Tetragonal CaGa2Al2 from first principles

The starting structure is a calculated one from the Alexandria database (agm002328049).

The geometry is from r2SCAN (our DFT code, 500 eV cutoff) under symmetry constraints. Values from the machine-learned potential PET-OMat-S, LDA (GPAW) and BEEF-vdW (VASP) follow a separate relaxation.

Computing times, on virtual CPUs of a shared AMD EPYC server
Method | k-points | One run
r2SCAN (our DFT code) | 8×8×3 | 41 s on 1 CPU
r2SCAN (VASP) | 8×8×3 | not given
LDA (GPAW) | 8×8×3 | not given
BEEF-vdW (VASP) | 8×8×3 | not given
r2SCAN+SOC (our DFT code) | 8×8×3 | 95 s on 1 CPU
HSE06 (our DFT code) | 8×8×3 | 2 min on 6 CPUs
PET-OMat-S | n/a | under 1 s on 1 CPU
One run is the wall time to compute the 10-atom cell from scratch, at fixed geometry with those k-points, plus any analysis of its bands, orbitals and charges, which differs between methods.

BEEF-vdW is a GGA with nonlocal correlation for dispersion forces, fitted with surface chemistry in mind. The density of states is a broadened average over interpolated bands, and can be 20% or more from the value at the Fermi level itself.

The crystal is tetragonal, P4/nmm (No. 129, origin choice 1), with a = 4.309 Å, c = 10.805 Å. Its sites are Al 2b (0, 0, 1/2), 2c (0, 1/2, 0.1335); Ca 2c (1/2, 0, 0.2461); Ga 2a (0, 0, 0), 2c (0, 1/2, 0.3632).

At 0 K, PBEsol in our DFT code finds it unstable, with imaginary vibration at the zone centre (down to 58i cm⁻¹).

Property | Method and value
Formation energy (eV/atom) | r2SCAN gives −0.368, PET-OMat-S gives −0.311, BEEF-vdW gives −0.285
Volume per atom (Å³) | r2SCAN gives 20.06, PET-OMat-S gives 20.61, LDA gives 19.41, BEEF-vdW gives 20.78
Density of states at E_F (states/eV per atom) | r2SCAN gives 0.20, LDA gives 0.22, BEEF-vdW gives 0.23

It has no band gap in r2SCAN. It has none in HSE06 either.